Relaxed structures: Mg3Cd3Se2Te4

In Mg3Cd3Se2Te4, every Mg atom was replaced by Be or Zn. Each began in the structure of Mg3Cd3Se2Te4, and the atoms and the lattice relaxed within its symmetry.

Mg3Cd3Se2Te4 (P3m1), relaxed in HSE06 (our DFT code):
{"group": "P3m1", "cell": {"a": 4.498, "c": 21.949}, "sites": [["Cd", "1b", "1/3", "2/3", 0.0144], ["Cd", "1b", "1/3", "2/3", 0.66], ["Cd", "1c", "2/3", "1/3", 0.837], ["Mg", "1b", "1/3", "2/3", 0.3375], ["Mg", "1c", "2/3", "1/3", 0.1651], ["Mg", "1c", "2/3", "1/3", 0.4841], ["Se", "1b", "1/3", "2/3", 0.1358], ["Se", "1b", "1/3", "2/3", 0.4548], ["Te", "1b", "1/3", "2/3", 0.7895], ["Te", "1c", "2/3", "1/3", 0.2931], ["Te", "1c", "2/3", "1/3", 0.6122], ["Te", "1c", "2/3", "1/3", 0.9665]]}

Mg3Cd3Se2Te4 (P3m1), relaxed in AM05+U (VASP):
{"group": "P3m1", "cell": {"a": 4.488, "c": 21.831}, "sites": [["Cd", "1b", "1/3", "2/3", 0.0136], ["Cd", "1b", "1/3", "2/3", 0.6606], ["Cd", "1c", "2/3", "1/3", 0.8368], ["Mg", "1b", "1/3", "2/3", 0.3377], ["Mg", "1c", "2/3", "1/3", 0.1639], ["Mg", "1c", "2/3", "1/3", 0.4844], ["Se", "1b", "1/3", "2/3", 0.1352], ["Se", "1b", "1/3", "2/3", 0.4556], ["Te", "1b", "1/3", "2/3", 0.7899], ["Te", "1c", "2/3", "1/3", 0.2927], ["Te", "1c", "2/3", "1/3", 0.6133], ["Te", "1c", "2/3", "1/3", 0.9663]]}

Be3Cd3Se2Te4 (P3m1), relaxed in PBEsol (our DFT code):
{"group": "P3m1", "cell": {"a": 4.128, "c": 21.133}, "sites": [["Be", "1b", "1/3", "2/3", 0.3378], ["Be", "1c", "2/3", "1/3", 0.1847], ["Be", "1c", "2/3", "1/3", 0.4717], ["Cd", "1b", "1/3", "2/3", 0.0336], ["Cd", "1b", "1/3", "2/3", 0.6482], ["Cd", "1c", "2/3", "1/3", 0.8408], ["Se", "1b", "1/3", "2/3", 0.1566], ["Se", "1b", "1/3", "2/3", 0.4429], ["Te", "1b", "1/3", "2/3", 0.7779], ["Te", "1c", "2/3", "1/3", 0.2998], ["Te", "1c", "2/3", "1/3", 0.5854], ["Te", "1c", "2/3", "1/3", 0.9705]]}

Be3Cd3Se2Te4 (P3m1), relaxed in r2SCAN (our DFT code):
{"group": "P3m1", "cell": {"a": 4.171, "c": 21.333}, "sites": [["Be", "1b", "1/3", "2/3", 0.3382], ["Be", "1c", "2/3", "1/3", 0.1852], ["Be", "1c", "2/3", "1/3", 0.4727], ["Cd", "1b", "1/3", "2/3", 0.033], ["Cd", "1b", "1/3", "2/3", 0.6482], ["Cd", "1c", "2/3", "1/3", 0.8406], ["Se", "1b", "1/3", "2/3", 0.1559], ["Se", "1b", "1/3", "2/3", 0.4427], ["Te", "1b", "1/3", "2/3", 0.7779], ["Te", "1c", "2/3", "1/3", 0.2996], ["Te", "1c", "2/3", "1/3", 0.5858], ["Te", "1c", "2/3", "1/3", 0.9703]]}

Be3Cd3Se2Te4 (P3m1), relaxed in AM05+U (VASP):
{"group": "P3m1", "cell": {"a": 4.151, "c": 21.171}, "sites": [["Be", "1b", "1/3", "2/3", 0.3379], ["Be", "1c", "2/3", "1/3", 0.1848], ["Be", "1c", "2/3", "1/3", 0.4718], ["Cd", "1b", "1/3", "2/3", 0.033], ["Cd", "1b", "1/3", "2/3", 0.648], ["Cd", "1c", "2/3", "1/3", 0.8404], ["Se", "1b", "1/3", "2/3", 0.1565], ["Se", "1b", "1/3", "2/3", 0.4431], ["Te", "1b", "1/3", "2/3", 0.7781], ["Te", "1c", "2/3", "1/3", 0.3], ["Te", "1c", "2/3", "1/3", 0.5858], ["Te", "1c", "2/3", "1/3", 0.9705]]}

Zn3Cd3Se2Te4 (P3m1), relaxed in HSE06 (our DFT code):
{"group": "P3m1", "cell": {"a": 4.376, "c": 21.776}, "sites": [["Cd", "1b", "1/3", "2/3", 0.0205], ["Cd", "1b", "1/3", "2/3", 0.6561], ["Cd", "1c", "2/3", "1/3", 0.8383], ["Se", "1b", "1/3", "2/3", 0.1422], ["Se", "1b", "1/3", "2/3", 0.4503], ["Te", "1b", "1/3", "2/3", 0.7852], ["Te", "1c", "2/3", "1/3", 0.2956], ["Te", "1c", "2/3", "1/3", 0.6033], ["Te", "1c", "2/3", "1/3", 0.9673], ["Zn", "1b", "1/3", "2/3", 0.3366], ["Zn", "1c", "2/3", "1/3", 0.1733], ["Zn", "1c", "2/3", "1/3", 0.4813]]}

Zn3Cd3Se2Te4 (P3m1), relaxed in PBEsol (our DFT code):
{"group": "P3m1", "cell": {"a": 4.318, "c": 21.578}, "sites": [["Cd", "1b", "1/3", "2/3", 0.0218], ["Cd", "1b", "1/3", "2/3", 0.656], ["Cd", "1c", "2/3", "1/3", 0.839], ["Se", "1b", "1/3", "2/3", 0.1431], ["Se", "1b", "1/3", "2/3", 0.45], ["Te", "1b", "1/3", "2/3", 0.7848], ["Te", "1c", "2/3", "1/3", 0.2957], ["Te", "1c", "2/3", "1/3", 0.6022], ["Te", "1c", "2/3", "1/3", 0.9674], ["Zn", "1b", "1/3", "2/3", 0.3365], ["Zn", "1c", "2/3", "1/3", 0.1735], ["Zn", "1c", "2/3", "1/3", 0.48]]}

Zn3Cd3Se2Te4 (P3m1), relaxed in r2SCAN (our DFT code):
{"group": "P3m1", "cell": {"a": 4.356, "c": 21.761}, "sites": [["Cd", "1b", "1/3", "2/3", 0.0216], ["Cd", "1b", "1/3", "2/3", 0.6558], ["Cd", "1c", "2/3", "1/3", 0.8387], ["Se", "1b", "1/3", "2/3", 0.1431], ["Se", "1b", "1/3", "2/3", 0.4497], ["Te", "1b", "1/3", "2/3", 0.7846], ["Te", "1c", "2/3", "1/3", 0.2958], ["Te", "1c", "2/3", "1/3", 0.602], ["Te", "1c", "2/3", "1/3", 0.9675], ["Zn", "1b", "1/3", "2/3", 0.3366], ["Zn", "1c", "2/3", "1/3", 0.174], ["Zn", "1c", "2/3", "1/3", 0.4806]]}

Zn3Cd3Se2Te4 (P3m1), relaxed in AM05+U (VASP):
{"group": "P3m1", "cell": {"a": 4.332, "c": 21.573}, "sites": [["Cd", "1b", "1/3", "2/3", 0.0217], ["Cd", "1b", "1/3", "2/3", 0.6554], ["Cd", "1c", "2/3", "1/3", 0.8385], ["Se", "1b", "1/3", "2/3", 0.1439], ["Se", "1b", "1/3", "2/3", 0.4498], ["Te", "1b", "1/3", "2/3", 0.7845], ["Te", "1c", "2/3", "1/3", 0.2961], ["Te", "1c", "2/3", "1/3", 0.6015], ["Te", "1c", "2/3", "1/3", 0.9677], ["Zn", "1b", "1/3", "2/3", 0.3367], ["Zn", "1c", "2/3", "1/3", 0.1741], ["Zn", "1c", "2/3", "1/3", 0.48]]}
